Relaxed structures: Li2TaNbO6

In Li2TaNbO6, every Ta atom was replaced by V, Sb or Bi. Each began in the structure of Li2TaNbO6, and the atoms and the lattice relaxed within its symmetry.

Li2TaNbO6 (P4/m), unstable to distortion according to a learned potential, relaxed in r2SCAN:
{"group": "P4/m", "cell": {"a": 5.378, "c": 3.917}, "sites": [["Li", "2f", 0, 0.5, 0.5], ["Nb", "1c", 0.5, 0.5, 0], ["O", "1b", 0, 0, 0.5], ["O", "1d", 0.5, 0.5, 0.5], ["O", "4j", 0.1776, 0.3221, 0], ["Ta", "1a", 0, 0, 0]]}

Li2VNbO6 (P4/m), unstable to distortion according to a learned potential, relaxed in r2SCAN:
{"group": "P4/m", "cell": {"a": 5.213, "c": 3.827}, "sites": [["Li", "2f", 0, 0.5, 0.5], ["Nb", "1c", 0.5, 0.5, 0], ["O", "1b", 0, 0, 0.5], ["O", "1d", 0.5, 0.5, 0.5], ["O", "4j", 0.1702, 0.3136, 0], ["V", "1a", 0, 0, 0]]}

Li2SbNbO6 (P4/m), unstable to distortion according to a learned potential, relaxed in r2SCAN:
{"group": "P4/m", "cell": {"a": 5.358, "c": 3.905}, "sites": [["Li", "2f", 0, 0.5, 0.5], ["Nb", "1c", 0.5, 0.5, 0], ["O", "1b", 0, 0, 0.5], ["O", "1d", 0.5, 0.5, 0.5], ["O", "4j", 0.178, 0.3203, 0], ["Sb", "1a", 0, 0, 0]]}

Li2BiNbO6 (P4/m), unstable to distortion according to a learned potential, relaxed in r2SCAN:
{"group": "P4/m", "cell": {"a": 5.479, "c": 4.006}, "sites": [["Bi", "1a", 0, 0, 0], ["Li", "2f", 0, 0.5, 0.5], ["Nb", "1c", 0.5, 0.5, 0], ["O", "1b", 0, 0, 0.5], ["O", "1d", 0.5, 0.5, 0.5], ["O", "4j", 0.1803, 0.3338, 0]]}

Li2VNbO6 (P4/m), held on the lattice of Li2TaNbO6, relaxed in r2SCAN:
{"group": "P4/m", "cell": {"a": 5.378, "c": 3.917}, "sites": [["Li", "2f", 0, 0.5, 0.5], ["Nb", "1c", 0.5, 0.5, 0], ["O", "1b", 0, 0, 0.5], ["O", "1d", 0.5, 0.5, 0.5], ["O", "4j", 0.1862, 0.2984, 0], ["V", "1a", 0, 0, 0]]}
